Relaxed structures: MoSi3C4

In MoSi3C4, every Mo atom was replaced by Ta or W. Each began in the structure of MoSi3C4, and the atoms and the lattice relaxed within its symmetry.

MoSi3C4 (P3m1), relaxed in LDA (VASP):
{"group": "P3m1", "cell": {"a": 3.074, "c": 10.527}, "sites": [["C", "1a", 0, 0, 0.5197], ["C", "1a", 0, 0, 0.9955], ["C", "1b", "1/3", "2/3", 0.2337], ["C", "1c", "2/3", "1/3", 0.7569], ["Mo", "1b", "1/3", "2/3", 0.4324], ["Si", "1a", 0, 0, 0.1767], ["Si", "1a", 0, 0, 0.6996], ["Si", "1c", "2/3", "1/3", 0.9375]]}

MoSi3C4 (P3m1), relaxed in rSCAN (VASP):
{"group": "P3m1", "cell": {"a": 3.089, "c": 10.57}, "sites": [["C", "1a", 0, 0, 0.5205], ["C", "1a", 0, 0, 0.995], ["C", "1b", "1/3", "2/3", 0.2323], ["C", "1c", "2/3", "1/3", 0.757], ["Mo", "1b", "1/3", "2/3", 0.4331], ["Si", "1a", 0, 0, 0.1764], ["Si", "1a", 0, 0, 0.7002], ["Si", "1c", "2/3", "1/3", 0.9376]]}

MoSi3C4 (P3m1), relaxed in PBE (SIESTA):
{"group": "P3m1", "cell": {"a": 3.12, "c": 10.692}, "sites": [["C", "1a", 0, 0, 0.5199], ["C", "1a", 0, 0, 0.9954], ["C", "1b", "1/3", "2/3", 0.2339], ["C", "1c", "2/3", "1/3", 0.757], ["Mo", "1b", "1/3", "2/3", 0.4323], ["Si", "1a", 0, 0, 0.1764], ["Si", "1a", 0, 0, 0.6996], ["Si", "1c", "2/3", "1/3", 0.9375]]}

TaSi3C4 (P3m1), relaxed in LDA (VASP):
{"group": "P3m1", "cell": {"a": 3.117, "c": 10.551}, "sites": [["C", "1a", 0, 0, 0.5222], ["C", "1a", 0, 0, 0.9946], ["C", "1b", "1/3", "2/3", 0.2309], ["C", "1c", "2/3", "1/3", 0.7573], ["Si", "1a", 0, 0, 0.1754], ["Si", "1a", 0, 0, 0.7007], ["Si", "1c", "2/3", "1/3", 0.9376], ["Ta", "1b", "1/3", "2/3", 0.4333]]}

TaSi3C4 (P3m1), relaxed in PBE (SIESTA):
{"group": "P3m1", "cell": {"a": 3.165, "c": 10.701}, "sites": [["C", "1a", 0, 0, 0.5214], ["C", "1a", 0, 0, 0.9946], ["C", "1b", "1/3", "2/3", 0.232], ["C", "1c", "2/3", "1/3", 0.757], ["Si", "1a", 0, 0, 0.1754], ["Si", "1a", 0, 0, 0.7003], ["Si", "1c", "2/3", "1/3", 0.9376], ["Ta", "1b", "1/3", "2/3", 0.4338]]}

WSi3C4 (P3m1), relaxed in LDA (VASP):
{"group": "P3m1", "cell": {"a": 3.074, "c": 10.571}, "sites": [["C", "1a", 0, 0, 0.5216], ["C", "1a", 0, 0, 0.995], ["C", "1b", "1/3", "2/3", 0.2327], ["C", "1c", "2/3", "1/3", 0.7575], ["Si", "1a", 0, 0, 0.1756], ["Si", "1a", 0, 0, 0.7007], ["Si", "1c", "2/3", "1/3", 0.9375], ["W", "1b", "1/3", "2/3", 0.4315]]}

WSi3C4 (P3m1), relaxed in rSCAN (VASP):
{"group": "P3m1", "cell": {"a": 3.085, "c": 10.604}, "sites": [["C", "1a", 0, 0, 0.5219], ["C", "1a", 0, 0, 0.9947], ["C", "1b", "1/3", "2/3", 0.2319], ["C", "1c", "2/3", "1/3", 0.7574], ["Si", "1a", 0, 0, 0.1755], ["Si", "1a", 0, 0, 0.7009], ["Si", "1c", "2/3", "1/3", 0.9375], ["W", "1b", "1/3", "2/3", 0.432]]}

WSi3C4 (P3m1), relaxed in PBE (SIESTA):
{"group": "P3m1", "cell": {"a": 3.118, "c": 10.723}, "sites": [["C", "1a", 0, 0, 0.521], ["C", "1a", 0, 0, 0.9951], ["C", "1b", "1/3", "2/3", 0.2336], ["C", "1c", "2/3", "1/3", 0.7574], ["Si", "1a", 0, 0, 0.1755], ["Si", "1a", 0, 0, 0.7004], ["Si", "1c", "2/3", "1/3", 0.9374], ["W", "1b", "1/3", "2/3", 0.4316]]}
